Computed properties of VPt2S4Te2 (C2/m)

The starting structure is that of PtS2 (P-3m1), with 1/3 of the Pt replaced by V and 1/3 of the S replaced by Te in one ordered arrangement.

How was it computed?
We optimised the atoms and lattice with plane-wave r2SCAN+D3(BJ) in VASP, keeping the symmetry. We then ran MVS (VASP) on the result. For comparison we relaxed it with rev-vdW-DF2 (VASP).

Computing times, on virtual CPUs of a shared Intel Xeon server
Method | k-points | One run
r2SCAN+D3(BJ) (VASP) | 9×6×9 | not given
r2SCAN+D3(BJ) (GPAW) | 9×6×9 | 28 min on 8 CPUs
rev-vdW-DF2 (VASP) | 9×6×9 | not given
r2SCAN+rVV10 (VASP) | 9×6×9 | not given
MVS (VASP) | 9×6×9 | not given
One run is the wall time to compute the 9-atom cell from scratch, at fixed geometry with those k-points, plus any analysis of its bands, orbitals and charges, which differs between methods.

r2SCAN+D3(BJ) tends to overstate a metal's moments. The formation energy's elemental references include the S8 molecule. MVS is the meta-GGA “made very simple”, a forerunner of SCAN. The density of states is a broadened average over interpolated bands, and can be 20% or more from the value at the Fermi level itself. The spins were started parallel, and another order may lie lower.

Where are the atoms?
The crystal is monoclinic, C2/m (No. 12), with a = 18.800 Å, b = 3.551 Å, c = 5.822 Å, β = 95.2°. Its sites are S 4i (0.3903, 0, 0.178), 4i (0.7352, 0, 0.226); V 2b (0, 1/2, 0); Te 4i (0.0637, 0, 0.306); Pt 4i (0.1711, 0, 0.029).

What does the calculation predict?
Formation energy (eV/atom): r2SCAN+D3(BJ) gives −0.499, rev-vdW-DF2 gives −0.428
Spin moment per atom (μB): r2SCAN+D3(BJ) gives 0.16, rev-vdW-DF2 gives 0.14, MVS gives 0.15
Volume per atom (Å³): r2SCAN+D3(BJ) gives 21.51, rev-vdW-DF2 gives 21.54
Density of states at E_F (states/eV per atom): r2SCAN+D3(BJ) gives 0.31, rev-vdW-DF2 gives 0.44, MVS gives 0.39

It has no band gap in r2SCAN+D3(BJ), and the states at the Fermi level are mainly V d and S p. The hybrid HSE06+D3(BJ) in the program VASP has no result, as it failed a test of convergence.